Computed properties of InHf2Zr3N4 (C2/m)

This crystal was modelled from ScHf5N4 (C2/m) by replacing Sc by In, then replacing 60% of the Hf by Zr in an ordered pattern.

VASP relaxed the cell in r2SCAN, with PBE PAW potentials (N, Zr_sv, In_d, Hf_pv), a 520 eV cutoff, Gaussian smearing of 0.1 eV. A copy was also relaxed with PBEsol (VASP) and the machine-learned potential PET-MAD-S 1.6.

Computing times, on virtual CPUs of a shared Intel Xeon server
Method | k-points | One run
r2SCAN (VASP) | 10×5×10 | not given
r2SCAN (GPAW) | 10×5×10 | 27 min on 8 CPUs
PBEsol (VASP) | 10×5×10 | not given
PET-MAD-S 1.6 | n/a | under 1 s on 1 CPU
One run is the wall time to compute the 10-atom cell from scratch, at fixed geometry with those k-points, plus any analysis of its bands, orbitals and charges, which differs between methods.

The density of states is a broadened average over interpolated bands, and can be 20% or more from the value at the Fermi level itself.

data_InHf2Zr3N4
_symmetry_space_group_name_H-M 'C2/m'
_symmetry_Int_Tables_number 12
_cell_length_a 13.886
_cell_length_b 3.276
_cell_length_c 6.596
_cell_angle_alpha 90
_cell_angle_beta 104.1
_cell_angle_gamma 90
loop_
_atom_site_label
_atom_site_fract_x
_atom_site_fract_y
_atom_site_fract_z
N1 0.1669 0 0.0949
N2 0.5078 0 0.2564
In1 0 0 0
Zr1 0 0 0.5
Hf1 0.6728 0 0.3222
Zr2 0.3364 0 0.1548

At 0 K, PET-MAD-S 1.6 finds no imaginary vibration in a supercell of 80 atoms. Its r2SCAN energy of mixing from InHf5N4 and InZr5N4 in the C2/m structure is −7 meV/atom.

Property | Method and value
Formation energy (eV/atom) | r2SCAN gives −1.044, PBEsol gives −1.016, PET-MAD-S 1.6 gives −1.059
Volume per atom (Å³) | r2SCAN gives 14.55, PBEsol gives 14.27, PET-MAD-S 1.6 gives 14.72
Bulk modulus (GPa) | PET-MAD-S 1.6 gives 165
Density of states within 0.4 eV of E_F (states/eV per atom) | r2SCAN gives 0.45, PBEsol gives 0.51

It has no band gap in r2SCAN, and the states at the Fermi level are mainly Zr d and Hf d.